Relaxed structures: Fe2CoMn3

Biaxial strain was applied to Fe2CoMn3 in the (010) plane. Positive strain is tensile. Indices refer to the conventional cell of the ordered crystal (P2/m). On the tetragonal axes of the simpler crystal in which Fe and Co aren't told apart, (010) is of the type {100}. The atoms and the rest of the lattice relaxed, so that the only stress is the imposed one.

Fe2CoMn3 (P2/m), -0.5% biaxial strain in the (010) plane, spin-polarized, relaxed in PBEsol:
{"group": "P2/m", "cell": {"a": 4.21, "b": 2.429, "c": 5.931, "beta": 90.55}, "sites": [["Co", "1c", 0, 0, 0.5], ["Fe", "2m", 0.3343, 0, 0.8345], ["Mn", "1h", 0.5, 0.5, 0.5], ["Mn", "2n", 0.1676, 0.5, 0.1652]]}

Fe2CoMn3 (P2/m), -1% biaxial strain in the (010) plane, spin-polarized, relaxed in PBEsol:
{"group": "P2/m", "cell": {"a": 4.189, "b": 2.436, "c": 5.901, "beta": 90.55}, "sites": [["Co", "1c", 0, 0, 0.5], ["Fe", "2m", 0.3341, 0, 0.8343], ["Mn", "1h", 0.5, 0.5, 0.5], ["Mn", "2n", 0.1676, 0.5, 0.1652]]}

Fe2CoMn3 (P2/m), -1.5% biaxial strain in the (010) plane, spin-polarized, relaxed in PBEsol:
{"group": "P2/m", "cell": {"a": 4.168, "b": 2.442, "c": 5.871, "beta": 90.55}, "sites": [["Co", "1c", 0, 0, 0.5], ["Fe", "2m", 0.3339, 0, 0.8342], ["Mn", "1h", 0.5, 0.5, 0.5], ["Mn", "2n", 0.1676, 0.5, 0.1652]]}

Fe2CoMn3 (P2/m), -1.5% biaxial strain in the (010) plane, other dimensions held, spin-polarized, relaxed in PBEsol:
{"group": "P2/m", "cell": {"a": 4.168, "b": 2.423, "c": 5.871, "beta": 90.55}, "sites": [["Co", "1c", 0, 0, 0.5], ["Fe", "2m", 0.3339, 0, 0.8342], ["Mn", "1h", 0.5, 0.5, 0.5], ["Mn", "2n", 0.1676, 0.5, 0.1652]]}
